Relaxed structures: GeSiO4

The Si and Ge atoms of GeSiO4 were arranged in different patterns on the sites that they share. All patterns used one cell of 24 atoms with 8 of these sites, and the atoms and the lattice relaxed.

GeSiO4 (P63), relaxed in r2SCAN (VASP):
{"group": "P6_3", "cell": {"a": 5.076, "c": 8.884}, "sites": [["Ge", "2b", "1/3", "2/3", 0.0627], ["O", "2b", "1/3", "2/3", 0.2561], ["O", "6c", 0.0137, 0.6232, 0.4983], ["Si", "2b", "1/3", "2/3", 0.4363]]}

GeSiO4 (P312), relaxed in r2SCAN (VASP):
{"group": "P312", "cell": {"a": 5.078, "c": 8.888}, "sites": [["Ge", "2i", "2/3", "1/3", 0.1932], ["O", "1b", 0, 0, 0.5], ["O", "1e", "2/3", "1/3", 0], ["O", "6l", 0.32, 0.0441, 0.7415], ["Si", "2g", 0, 0, 0.3196]]}

GeSiO4 (P312), relaxed in PBEsol (Quantum ESPRESSO):
{"group": "P312", "cell": {"a": 5.076, "c": 8.912}, "sites": [["Ge", "2h", "1/3", "2/3", 0.3068], ["O", "1d", "1/3", "2/3", 0.5], ["O", "1e", "2/3", "1/3", 0], ["O", "6l", 0.3861, 0.0133, 0.2419], ["Si", "2i", "2/3", "1/3", 0.1808]]}

GeSiO4 (P321), P321 order with 62% unlike pairs, unstable to distortion according to a learned potential, relaxed in r2SCAN (VASP):
{"group": "P321", "cell": {"a": 5.092, "c": 17.773}, "sites": [["Ge", "2d", "1/3", "2/3", 0.2169], ["Ge", "2d", "1/3", "2/3", 0.5332], ["O", "2d", "1/3", "2/3", 0.1204], ["O", "2d", "1/3", "2/3", 0.6299], ["O", "3e", 0, 0.4245, 0], ["O", "3f", 0, 0.3574, 0.5], ["O", "6g", 0.0134, 0.6208, 0.7507], ["Si", "2d", "1/3", "2/3", 0.0302], ["Si", "2d", "1/3", "2/3", 0.7201]]}

GeSiO4 (P321), P321 order with 62% unlike pairs, unstable to distortion according to a learned potential, relaxed in PBEsol (Quantum ESPRESSO):
{"group": "P321", "cell": {"a": 5.088, "c": 17.827}, "sites": [["Ge", "2d", "1/3", "2/3", 0.2171], ["Ge", "2d", "1/3", "2/3", 0.5331], ["O", "2d", "1/3", "2/3", 0.1206], ["O", "2d", "1/3", "2/3", 0.6297], ["O", "3e", 0, 0.4178, 0], ["O", "3f", 0, 0.3532, 0.5], ["O", "6g", 0.0134, 0.6257, 0.7507], ["Si", "2d", "1/3", "2/3", 0.0302], ["Si", "2d", "1/3", "2/3", 0.7201]]}

GeSiO4 (P321), P321 order with 25% unlike pairs, relaxed in r2SCAN (VASP):
{"group": "P321", "cell": {"a": 5.105, "c": 8.889}, "sites": [["Ge", "2d", "1/3", "2/3", 0.5662], ["O", "2d", "1/3", "2/3", 0.7593], ["O", "3e", 0, 0.5728, 0], ["O", "3f", 0, 0.3587, 0.5], ["Si", "2d", "1/3", "2/3", 0.9397]]}

GeSiO4 (P321), P321 order with 25% unlike pairs, relaxed in PBEsol (Quantum ESPRESSO):
{"group": "P321", "cell": {"a": 5.103, "c": 8.916}, "sites": [["Ge", "2d", "1/3", "2/3", 0.9342], ["O", "2d", "1/3", "2/3", 0.741], ["O", "3e", 0, 0.6453, 0], ["O", "3f", 0, 0.421, 0.5], ["Si", "2d", "1/3", "2/3", 0.5604]]}
